Relaxed structures: MgSiO3

In MgSiO3, one Mg atom in 12 (site 1 of 2) was replaced by Ga or In. All runs used one cell of 60 atoms, in which the atoms and the lattice relaxed.

MgSiO3 (C2/c), relaxed in r2SCAN+D3(BJ)-ATM:
{"group": "C2/c", "cell": {"a": 9.356, "b": 8.783, "c": 4.978, "beta": 102.23}, "sites": [["Mg", "4e", 0, 0.0954, 0.25], ["Mg", "4e", 0, 0.272, 0.75], ["O", "8f", 0.1212, 0.2651, 0.1321], ["O", "8f", 0.1218, 0.0915, 0.6404], ["O", "8f", 0.1462, 0.4412, 0.5805], ["Si", "8f", 0.2014, 0.4093, 0.2863]]}

MgSiO3 (C2/c), relaxed in PBE0:
{"group": "C2/c", "cell": {"a": 9.423, "b": 8.849, "c": 5.009, "beta": 103.05}, "sites": [["Mg", "4e", 0, 0.0968, 0.25], ["Mg", "4e", 0, 0.2691, 0.75], ["O", "8f", 0.1209, 0.2658, 0.1318], ["O", "8f", 0.1215, 0.0918, 0.6416], ["O", "8f", 0.1483, 0.4438, 0.5722], ["Si", "8f", 0.2023, 0.4098, 0.2821]]}

Ga substituting for Mg (site 1 of 2) in MgSiO3 (C2/c), 1 in 12, spin-polarized, relaxed in r2SCAN:
{"group": "C2", "cell": {"a": 15.189, "b": 8.889, "c": 9.688, "beta": 109.68}, "sites": [["Ga", "2b", 0, 0.468, 0.5], ["Mg", "2a", 0, 0.1793, 0], ["Mg", "2a", 0, 0.8154, 0], ["Mg", "2b", 0, 0.8538, 0.5], ["Mg", "4c", 0.1661, 0.6804, 0.6644], ["Mg", "4c", 0.1667, 0.3537, 0.1659], ["Mg", "4c", 0.1678, 0.9885, 0.1654], ["Mg", "4c", 0.1714, 0.3086, 0.6695], ["O", "4c", 0.059, 0.5289, 0.2118], ["O", "4c", 0.0593, 0.1389, 0.7072], ["O", "4c", 0.0768, 0.9935, 0.9549], ["O", "4c", 0.0782, 0.3501, 0.9606], ["O", "4c", 0.081, 0.31, 0.4612], ["O", "4c", 0.0834, 0.6966, 0.4545], ["O", "4c", 0.0879, 0.8492, 0.7102], ["O", "4c", 0.0888, 0.8189, 0.2025], ["O", "4c", 0.09, 0.1743, 0.2115], ["O", "4c", 0.0949, 0.4843, 0.7186], ["O", "4c", 0.1067, 0.6403, 0.959], ["O", "4c", 0.1075, 0.024, 0.4591], ["O", "4c", 0.2265, 0.027, 0.8752], ["O", "4c", 0.228, 0.6413, 0.3716], ["O", "4c", 0.243, 0.4913, 0.6199], ["O", "4c", 0.2438, 0.1751, 0.1228], ["O", "4c", 0.2454, 0.8172, 0.1221], ["O", "4c", 0.2486, 0.8507, 0.6279], ["Si", "4c", 0.056, 0.4927, 0.8553], ["Si", "4c", 0.056, 0.1682, 0.3524], ["Si", "4c", 0.1112, 0.9926, 0.8138], ["Si", "4c", 0.1122, 0.6793, 0.3111], ["Si", "4c", 0.222, 0.6735, 0.0188], ["Si", "4c", 0.2232, 0.9926, 0.5222]]}

Ga substituting for Mg (site 1 of 2) in MgSiO3 (C2/c), 1 in 12, spin-polarized, relaxed in PBEsol:
{"group": "C2", "cell": {"a": 15.172, "b": 8.89, "c": 9.706, "beta": 109.49}, "sites": [["Ga", "2b", 0, 0.4761, 0.5], ["Mg", "2a", 0, 0.1788, 0], ["Mg", "2a", 0, 0.8131, 0], ["Mg", "2b", 0, 0.8564, 0.5], ["Mg", "4c", 0.1665, 0.6801, 0.6655], ["Mg", "4c", 0.1667, 0.3555, 0.1664], ["Mg", "4c", 0.1675, 0.9883, 0.1656], ["Mg", "4c", 0.1701, 0.3081, 0.6688], ["O", "4c", 0.06, 0.527, 0.2107], ["O", "4c", 0.0603, 0.1405, 0.7076], ["O", "4c", 0.0767, 0.9929, 0.9554], ["O", "4c", 0.0787, 0.3495, 0.9606], ["O", "4c", 0.0808, 0.6895, 0.4552], ["O", "4c", 0.0818, 0.3119, 0.4607], ["O", "4c", 0.0875, 0.849, 0.7093], ["O", "4c", 0.0882, 0.8189, 0.204], ["O", "4c", 0.0901, 0.1741, 0.2107], ["O", "4c", 0.0946, 0.4875, 0.7177], ["O", "4c", 0.1057, 0.6419, 0.9596], ["O", "4c", 0.1062, 0.0228, 0.4587], ["O", "4c", 0.2274, 0.0259, 0.8751], ["O", "4c", 0.2284, 0.6414, 0.3725], ["O", "4c", 0.2431, 0.4914, 0.6211], ["O", "4c", 0.2436, 0.1755, 0.1228], ["O", "4c", 0.2459, 0.8178, 0.1234], ["O", "4c", 0.2479, 0.8495, 0.6272], ["Si", "4c", 0.0558, 0.4928, 0.8557], ["Si", "4c", 0.0558, 0.1695, 0.3522], ["Si", "4c", 0.1114, 0.9925, 0.8138], ["Si", "4c", 0.1121, 0.6779, 0.3117], ["Si", "4c", 0.2219, 0.6741, 0.0191], ["Si", "4c", 0.2226, 0.992, 0.5212]]}

Ga substituting for Mg (site 1 of 2) in MgSiO3 (C2/c), 1 in 12, spin-polarized, relaxed in r2SCAN+D3(BJ)-ATM:
{"group": "C2", "cell": {"a": 15.099, "b": 8.852, "c": 9.676, "beta": 109.54}, "sites": [["Ga", "2b", 0, 0.4699, 0.5], ["Mg", "2a", 0, 0.1787, 0], ["Mg", "2a", 0, 0.8142, 0], ["Mg", "2b", 0, 0.855, 0.5], ["Mg", "4c", 0.1661, 0.6798, 0.6646], ["Mg", "4c", 0.1667, 0.3548, 0.1661], ["Mg", "4c", 0.1678, 0.9889, 0.1655], ["Mg", "4c", 0.1709, 0.3079, 0.6696], ["O", "4c", 0.0603, 0.5277, 0.2119], ["O", "4c", 0.0606, 0.14, 0.7077], ["O", "4c", 0.077, 0.9935, 0.955], ["O", "4c", 0.0784, 0.3498, 0.9606], ["O", "4c", 0.0811, 0.3105, 0.461], ["O", "4c", 0.0834, 0.6957, 0.4546], ["O", "4c", 0.0877, 0.8489, 0.7101], ["O", "4c", 0.0887, 0.8191, 0.2028], ["O", "4c", 0.0898, 0.1742, 0.2113], ["O", "4c", 0.0947, 0.485, 0.7187], ["O", "4c", 0.1054, 0.6414, 0.9587], ["O", "4c", 0.1062, 0.0231, 0.4587], ["O", "4c", 0.2278, 0.026, 0.8756], ["O", "4c", 0.2291, 0.6419, 0.3721], ["O", "4c", 0.2432, 0.4914, 0.6201], ["O", "4c", 0.244, 0.175, 0.1228], ["O", "4c", 0.2455, 0.8175, 0.1222], ["O", "4c", 0.2485, 0.8502, 0.6276], ["Si", "4c", 0.0554, 0.4925, 0.8553], ["Si", "4c", 0.0554, 0.1686, 0.3522], ["Si", "4c", 0.1118, 0.9924, 0.814], ["Si", "4c", 0.1128, 0.6792, 0.3113], ["Si", "4c", 0.2215, 0.6737, 0.0186], ["Si", "4c", 0.2226, 0.9923, 0.5219]]}

Ga substituting for Mg (site 1 of 2) in MgSiO3 (C2/c), 1 in 12, spin-polarized, relaxed in HSE06:
{"group": "C2", "cell": {"a": 15.399, "b": 8.94, "c": 9.661, "beta": 110.09}, "sites": [["Ga", "2b", 0, 0.4654, 0.5], ["Mg", "2a", 0, 0.1807, 0], ["Mg", "2a", 0, 0.8204, 0], ["Mg", "2b", 0, 0.8494, 0.5], ["Mg", "4c", 0.1664, 0.6824, 0.6646], ["Mg", "4c", 0.1666, 0.3489, 0.1654], ["Mg", "4c", 0.1677, 0.9873, 0.1651], ["Mg", "4c", 0.1726, 0.3124, 0.6688], ["O", "4c", 0.0547, 0.1351, 0.7048], ["O", "4c", 0.0547, 0.5325, 0.2102], ["O", "4c", 0.0762, 0.9934, 0.9548], ["O", "4c", 0.0781, 0.3502, 0.9608], ["O", "4c", 0.0815, 0.3093, 0.462], ["O", "4c", 0.0831, 0.6972, 0.4547], ["O", "4c", 0.0878, 0.8489, 0.7101], ["O", "4c", 0.0888, 0.8191, 0.2019], ["O", "4c", 0.0907, 0.1744, 0.2116], ["O", "4c", 0.0955, 0.4831, 0.7184], ["O", "4c", 0.1112, 0.6367, 0.961], ["O", "4c", 0.1119, 0.0268, 0.4615], ["O", "4c", 0.222, 0.0304, 0.8728], ["O", "4c", 0.224, 0.6394, 0.3695], ["O", "4c", 0.2425, 0.4914, 0.6197], ["O", "4c", 0.2431, 0.1752, 0.1227], ["O", "4c", 0.2453, 0.8173, 0.1223], ["O", "4c", 0.2491, 0.8514, 0.6288], ["Si", "4c", 0.0581, 0.4929, 0.8561], ["Si", "4c", 0.0583, 0.1673, 0.3538], ["Si", "4c", 0.109, 0.993, 0.8124], ["Si", "4c", 0.1102, 0.6793, 0.31], ["Si", "4c", 0.2242, 0.673, 0.0201], ["Si", "4c", 0.2254, 0.9936, 0.5238]]}

Ga substituting for Mg (site 1 of 2) in MgSiO3 (C2/c), 1 in 12, spin-polarized, relaxed in PBE0:
{"group": "C2", "cell": {"a": 15.398, "b": 8.935, "c": 9.659, "beta": 110.06}, "sites": [["Ga", "2b", 0, 0.4654, 0.5], ["Mg", "2a", 0, 0.1805, 0], ["Mg", "2a", 0, 0.8203, 0], ["Mg", "2b", 0, 0.8496, 0.5], ["Mg", "4c", 0.1663, 0.6822, 0.6646], ["Mg", "4c", 0.1665, 0.349, 0.1654], ["Mg", "4c", 0.1676, 0.9875, 0.1651], ["Mg", "4c", 0.1728, 0.3125, 0.669], ["O", "4c", 0.0545, 0.1349, 0.7044], ["O", "4c", 0.0546, 0.5326, 0.21], ["O", "4c", 0.0761, 0.9935, 0.9547], ["O", "4c", 0.0781, 0.35, 0.9606], ["O", "4c", 0.0816, 0.3094, 0.462], ["O", "4c", 0.0832, 0.6972, 0.4547], ["O", "4c", 0.0878, 0.8486, 0.7102], ["O", "4c", 0.0888, 0.8193, 0.2021], ["O", "4c", 0.0907, 0.1742, 0.2117], ["O", "4c", 0.0956, 0.4833, 0.7186], ["O", "4c", 0.1113, 0.6366, 0.9613], ["O", "4c", 0.1119, 0.0265, 0.4617], ["O", "4c", 0.2219, 0.0307, 0.8725], ["O", "4c", 0.224, 0.6394, 0.3693], ["O", "4c", 0.2426, 0.4916, 0.6196], ["O", "4c", 0.2431, 0.1752, 0.1226], ["O", "4c", 0.2452, 0.8176, 0.1221], ["O", "4c", 0.2491, 0.8512, 0.6287], ["Si", "4c", 0.0581, 0.4929, 0.8562], ["Si", "4c", 0.0584, 0.1672, 0.354], ["Si", "4c", 0.109, 0.9929, 0.8123], ["Si", "4c", 0.1102, 0.6794, 0.3099], ["Si", "4c", 0.2242, 0.6731, 0.0202], ["Si", "4c", 0.2254, 0.9935, 0.524]]}

In substituting for Mg (site 1 of 2) in MgSiO3 (C2/c), 1 in 12, spin-polarized, relaxed in r2SCAN:
{"group": "C2", "cell": {"a": 15.275, "b": 8.959, "c": 9.71, "beta": 109.69}, "sites": [["In", "2b", 0, 0.4833, 0.5], ["Mg", "2a", 0, 0.1784, 0], ["Mg", "2a", 0, 0.817, 0], ["Mg", "2b", 0, 0.859, 0.5], ["Mg", "4c", 0.1657, 0.3507, 0.1659], ["Mg", "4c", 0.1679, 0.9877, 0.1648], ["Mg", "4c", 0.1684, 0.6844, 0.6677], ["Mg", "4c", 0.1728, 0.3097, 0.6694], ["O", "4c", 0.0557, 0.5313, 0.2127], ["O", "4c", 0.0562, 0.1359, 0.7062], ["O", "4c", 0.0766, 0.9926, 0.955], ["O", "4c", 0.0777, 0.3509, 0.9622], ["O", "4c", 0.0835, 0.6983, 0.4556], ["O", "4c", 0.0876, 0.3017, 0.4623], ["O", "4c", 0.0878, 0.8494, 0.7105], ["O", "4c", 0.0887, 0.8187, 0.2028], ["O", "4c", 0.0908, 0.1706, 0.2102], ["O", "4c", 0.1022, 0.4882, 0.7292], ["O", "4c", 0.1086, 0.6399, 0.9644], ["O", "4c", 0.1088, 0.019, 0.4588], ["O", "4c", 0.2243, 0.0292, 0.8738], ["O", "4c", 0.2258, 0.6392, 0.3707], ["O", "4c", 0.2428, 0.492, 0.6194], ["O", "4c", 0.2429, 0.177, 0.1206], ["O", "4c", 0.245, 0.817, 0.1232], ["O", "4c", 0.2491, 0.8515, 0.6296], ["Si", "4c", 0.0586, 0.4943, 0.8597], ["Si", "4c", 0.0586, 0.1637, 0.353], ["Si", "4c", 0.11, 0.9928, 0.8132], ["Si", "4c", 0.1113, 0.6796, 0.3103], ["Si", "4c", 0.2232, 0.6739, 0.0209], ["Si", "4c", 0.2243, 0.9919, 0.5233]]}

In substituting for Mg (site 1 of 2) in MgSiO3 (C2/c), 1 in 12, spin-polarized, relaxed in PBEsol:
{"group": "C2", "cell": {"a": 15.256, "b": 8.965, "c": 9.732, "beta": 109.53}, "sites": [["In", "2b", 0, 0.4844, 0.5], ["Mg", "2a", 0, 0.1781, 0], ["Mg", "2a", 0, 0.8151, 0], ["Mg", "2b", 0, 0.8608, 0.5], ["Mg", "4c", 0.1657, 0.3532, 0.1661], ["Mg", "4c", 0.1679, 0.9879, 0.1648], ["Mg", "4c", 0.1685, 0.6838, 0.6679], ["Mg", "4c", 0.1722, 0.3079, 0.6695], ["O", "4c", 0.057, 0.5297, 0.2123], ["O", "4c", 0.0575, 0.1374, 0.7066], ["O", "4c", 0.0765, 0.9925, 0.9554], ["O", "4c", 0.078, 0.3505, 0.9622], ["O", "4c", 0.0825, 0.6956, 0.456], ["O", "4c", 0.0876, 0.303, 0.4621], ["O", "4c", 0.0876, 0.8492, 0.7099], ["O", "4c", 0.0885, 0.8189, 0.2032], ["O", "4c", 0.0908, 0.171, 0.2096], ["O", "4c", 0.1016, 0.4893, 0.7277], ["O", "4c", 0.1074, 0.6413, 0.9639], ["O", "4c", 0.1076, 0.0183, 0.4583], ["O", "4c", 0.2255, 0.0281, 0.874], ["O", "4c", 0.2268, 0.6397, 0.3714], ["O", "4c", 0.2427, 0.177, 0.121], ["O", "4c", 0.2427, 0.492, 0.6203], ["O", "4c", 0.2453, 0.8175, 0.1235], ["O", "4c", 0.2489, 0.8508, 0.6292], ["Si", "4c", 0.058, 0.4942, 0.8593], ["Si", "4c", 0.0581, 0.1645, 0.3524], ["Si", "4c", 0.1105, 0.9925, 0.8135], ["Si", "4c", 0.1116, 0.6792, 0.3107], ["Si", "4c", 0.2228, 0.6742, 0.0205], ["Si", "4c", 0.2238, 0.9915, 0.5225]]}

In substituting for Mg (site 1 of 2) in MgSiO3 (C2/c), 1 in 12, spin-polarized, relaxed in r2SCAN+D3(BJ)-ATM:
{"group": "C2", "cell": {"a": 15.178, "b": 8.92, "c": 9.701, "beta": 109.55}, "sites": [["In", "2b", 0, 0.4843, 0.5], ["Mg", "2a", 0, 0.1776, 0], ["Mg", "2a", 0, 0.8156, 0], ["Mg", "2b", 0, 0.8602, 0.5], ["Mg", "4c", 0.1656, 0.3524, 0.166], ["Mg", "4c", 0.168, 0.9884, 0.1648], ["Mg", "4c", 0.1685, 0.6835, 0.6677], ["Mg", "4c", 0.1724, 0.3082, 0.6697], ["O", "4c", 0.057, 0.5301, 0.2131], ["O", "4c", 0.0577, 0.137, 0.7066], ["O", "4c", 0.0768, 0.9926, 0.955], ["O", "4c", 0.0778, 0.3503, 0.9621], ["O", "4c", 0.0839, 0.6986, 0.4556], ["O", "4c", 0.0875, 0.3022, 0.4622], ["O", "4c", 0.0878, 0.8488, 0.7106], ["O", "4c", 0.0887, 0.8192, 0.2028], ["O", "4c", 0.0905, 0.1708, 0.2101], ["O", "4c", 0.1019, 0.4881, 0.7292], ["O", "4c", 0.1072, 0.6408, 0.9638], ["O", "4c", 0.1076, 0.0184, 0.4584], ["O", "4c", 0.2257, 0.0281, 0.8743], ["O", "4c", 0.2271, 0.6399, 0.3711], ["O", "4c", 0.2429, 0.492, 0.6195], ["O", "4c", 0.243, 0.1769, 0.1208], ["O", "4c", 0.2451, 0.8175, 0.1229], ["O", "4c", 0.2491, 0.8511, 0.6294], ["Si", "4c", 0.0579, 0.4939, 0.8594], ["Si", "4c", 0.0579, 0.1642, 0.3526], ["Si", "4c", 0.1107, 0.9924, 0.8136], ["Si", "4c", 0.112, 0.6799, 0.3106], ["Si", "4c", 0.2226, 0.6741, 0.0204], ["Si", "4c", 0.2237, 0.9917, 0.5229]]}

In substituting for Mg (site 1 of 2) in MgSiO3 (C2/c), 1 in 12, spin-polarized, relaxed in PBE0:
{"group": "C2", "cell": {"a": 15.439, "b": 9.006, "c": 9.686, "beta": 110.03}, "sites": [["In", "2b", 0, 0.4797, 0.5], ["Mg", "2a", 0, 0.1799, 0], ["Mg", "2a", 0, 0.8213, 0], ["Mg", "2b", 0, 0.8556, 0.5], ["Mg", "4c", 0.1658, 0.3461, 0.1653], ["Mg", "4c", 0.1678, 0.9865, 0.1647], ["Mg", "4c", 0.1681, 0.6862, 0.6675], ["Mg", "4c", 0.1743, 0.3133, 0.6691], ["O", "4c", 0.0524, 0.5341, 0.2122], ["O", "4c", 0.0526, 0.1331, 0.7045], ["O", "4c", 0.0761, 0.9929, 0.9549], ["O", "4c", 0.0777, 0.3518, 0.9626], ["O", "4c", 0.0835, 0.6994, 0.4557], ["O", "4c", 0.0877, 0.85, 0.7104], ["O", "4c", 0.0879, 0.3008, 0.4633], ["O", "4c", 0.0887, 0.8182, 0.202], ["O", "4c", 0.0913, 0.1704, 0.2105], ["O", "4c", 0.1027, 0.487, 0.7293], ["O", "4c", 0.1119, 0.6373, 0.9657], ["O", "4c", 0.112, 0.0206, 0.4604], ["O", "4c", 0.2208, 0.032, 0.8722], ["O", "4c", 0.2229, 0.6378, 0.3695], ["O", "4c", 0.2426, 0.4919, 0.6191], ["O", "4c", 0.2426, 0.1769, 0.1206], ["O", "4c", 0.2448, 0.8165, 0.1233], ["O", "4c", 0.2496, 0.8524, 0.6306], ["Si", "4c", 0.0602, 0.4948, 0.8603], ["Si", "4c", 0.0604, 0.1628, 0.3542], ["Si", "4c", 0.1083, 0.9935, 0.8122], ["Si", "4c", 0.1097, 0.6795, 0.3096], ["Si", "4c", 0.2246, 0.6733, 0.0219], ["Si", "4c", 0.2259, 0.9926, 0.5247]]}
